Relaxed structures: Ag2GaBSe4

The Ga and Ag atoms of Ag2GaBSe4 were arranged in different patterns on the sites that they share. All patterns used one cell of 16 atoms with 6 of these sites, and the atoms and the lattice relaxed.

Ag2GaBSe4 (I-42m), relaxed in PBEsol (GPAW):
{"group": "I-42m", "cell": {"a": 5.3, "c": 12.265}, "sites": [["Ag", "4d", 0, 0.5, 0.25], ["B", "2a", 0, 0, 0], ["Ga", "2b", 0, 0, 0.5], ["Se", "8i", 0.2185, 0.2185, 0.1051]]}
